Relaxed structures: SmAsO4

A uniaxial stress strained SmAsO4 along [100]. Positive strain is tensile. Indices refer to the conventional cell of the ordered crystal (I41/a). The atoms and the rest of the lattice relaxed, so that the only stress is the imposed one.

SmAsO4 (I41/a), spin-polarized, relaxed in PBEsol (VASP):
{"group": "I4_1/a", "origin": 2, "cell": {"a": 5.094, "c": 11.3}, "sites": [["As", "4a", 0, 0.25, 0.125], ["O", "16f", 0.1448, 0.4969, 0.2059], ["Sm", "4b", 0, 0.25, 0.625]]}

SmAsO4 (I41/a), -1.2% uniaxial strain along [100], spin-polarized, relaxed in PBEsol (VASP):
{"group": "C2/c", "cell": {"a": 7.155, "b": 11.34, "c": 5.033, "beta": 134.24}, "sites": [["As", "4e", 0, 0.1256, 0.25], ["O", "8f", 0.1455, 0.2064, 0.1464], ["O", "8f", 0.2458, 0.0451, 0.6402], ["Sm", "4e", 0, 0.3762, 0.75]]}

SmAsO4 (I41/a), -2.4% uniaxial strain along [100], spin-polarized, relaxed in PBEsol (VASP):
{"group": "C2/c", "cell": {"a": 7.111, "b": 11.382, "c": 4.972, "beta": 133.57}, "sites": [["As", "4e", 0, 0.1253, 0.25], ["O", "8f", 0.1456, 0.2066, 0.1449], ["O", "8f", 0.2452, 0.0455, 0.6398], ["Sm", "4e", 0, 0.3761, 0.75]]}

SmAsO4 (I41/a), -3.6% uniaxial strain along [100], spin-polarized, relaxed in PBEsol (VASP):
{"group": "C2/c", "cell": {"a": 7.068, "b": 11.429, "c": 4.911, "beta": 132.88}, "sites": [["As", "4e", 0, 0.1251, 0.25], ["O", "8f", 0.1457, 0.2067, 0.1433], ["O", "8f", 0.2447, 0.0461, 0.6392], ["Sm", "4e", 0, 0.376, 0.75]]}

SmAsO4 (I41/a), -3.6% uniaxial strain along [100], spin-polarized, relaxed in r2SCAN (VASP):
{"group": "C2/c", "cell": {"a": 7.064, "b": 11.538, "c": 4.914, "beta": 132.99}, "sites": [["As", "4e", 0, 0.1248, 0.25], ["O", "8f", 0.1424, 0.205, 0.1413], ["O", "8f", 0.2442, 0.0471, 0.6356], ["Sm", "4e", 0, 0.3759, 0.75]]}

SmAsO4 (I41/a), -3.6% uniaxial strain along [100], other dimensions held, spin-polarized, relaxed in PBEsol (VASP):
{"group": "C2/c", "cell": {"a": 7.076, "b": 11.3, "c": 4.911, "beta": 133.95}, "sites": [["As", "4e", 0, 0.3745, 0.25], ["O", "8f", 0.1473, 0.2928, 0.6476], ["O", "8f", 0.2455, 0.4559, 0.3482], ["Sm", "4e", 0, 0.1241, 0.75]]}
